Relaxed structures: SiO2

Films of SiO2 with (110) faces were cut to different thicknesses. Each has the bulk's composition, and bare surfaces. The in-plane lattice was held at the bulk's, and all atoms relaxed.

The (110) surface of SiO2 (C2221), 8.8 Å film, relaxed in PBE (Quantum ESPRESSO):
24
Lattice="8.3851 0 0 0 5.1121 0 0 0 20.8736" pbc="T T F"
O 7.744 3.621 7.127
O 4.488 4.568 7.392
O 2.054 3.354 7.852
Si 0.401 3.173 8.166
Si 3.581 3.462 8.219
O 4.266 2.003 8.433
Si 4.84 0.504 8.616
O 0.396 1.619 8.809
O 6.334 0.527 9.18
Si 7.926 0.463 9.489
O 0.236 4.122 9.586
O 3.851 4.534 9.638
O 8.043 0.743 11.236
O 4.428 1.155 11.288
Si 3.734 4.814 11.384
O 2.142 4.75 11.693
O 4.589 3.657 12.064
Si 0.647 4.773 12.258
O 0.073 3.273 12.441
Si 7.773 1.815 12.655
Si 4.594 2.104 12.708
O 6.247 1.923 13.021
O 0.296 0.709 13.481
O 3.552 1.655 13.747
